HfW4C5 (P-6m2)

This crystal was built from NbW4N5 (P-6m2; itself made from WN by substitution) by replacing N by C, then replacing Nb by Hf.

The geometry is from PBEsol (VASP, 520 eV cutoff) under symmetry constraints. Values from the machine-learned potential MACE-MPA-0 follow a separate relaxation.

Computing times, on virtual CPUs of a shared server
Method | k-points | One run
PBEsol (VASP) | 13×13×2 | 4.9 min on 1 CPU
r2SCAN (VASP) | 13×13×2 | 6.3 min on 4 CPUs
MACE-MPA-0 | n/a | under 1 s on 1 CPU
One run is the wall time to compute the 10-atom cell from scratch, at fixed geometry with those k-points, plus any analysis of its bands, orbitals and charges, which differs between methods.

The density of states is a broadened average over interpolated bands, and can be 20% or more from the value at the Fermi level itself. The formation energy's elemental references include diamond-cubic C.

data_HfW4C5
_symmetry_space_group_name_H-M 'P-6m2'
_symmetry_Int_Tables_number 187
_cell_length_a 2.942
_cell_length_b 2.942
_cell_length_c 14.275
_cell_angle_alpha 90
_cell_angle_beta 90
_cell_angle_gamma 120
loop_
_atom_site_label
_atom_site_fract_x
_atom_site_fract_y
_atom_site_fract_z
C1 0.6667 0.3333 0.304
C2 0.6667 0.3333 0.1106
C3 0.6667 0.3333 0.5
Hf1 0 0 0
W1 0 0 0.2031
W2 0 0 0.4011

Property | Method and value
Formation energy (eV/atom) | PBEsol gives −0.199, MACE-MPA-0 gives −0.131
Volume per atom (Å³) | PBEsol gives 10.70, MACE-MPA-0 gives 10.68
Bulk modulus (GPa) | MACE-MPA-0 gives 406
Density of states at E_F (states/eV per atom) | PBEsol gives 0.36

It has no band gap in PBEsol, and the states at the Fermi level are mainly W d and Hf d.

At 0 K, MACE-MPA-0 finds no imaginary vibration in a supercell of 40 atoms.